Relaxed structures: HfMoN2

In HfMoN2, every Mo atom was replaced by Cr or W. Each began in the structure of HfMoN2, and the atoms and the lattice relaxed within its symmetry.

HfCrN2 (P-6), held on the lattice of HfMoN2, relaxed in PBE (VASP) (doubtful):
{"group": "P-6", "cell": {"a": 5.269, "c": 5.852}, "sites": [["Cr", "1f", "2/3", "1/3", 0.5], ["Cr", "2g", 0, 0, 0.2031], ["Hf", "1c", "1/3", "2/3", 0], ["Hf", "1d", "1/3", "2/3", 0.5], ["Hf", "1e", "2/3", "1/3", 0], ["N", "6l", 0.3621, 0.0049, 0.2513]]}
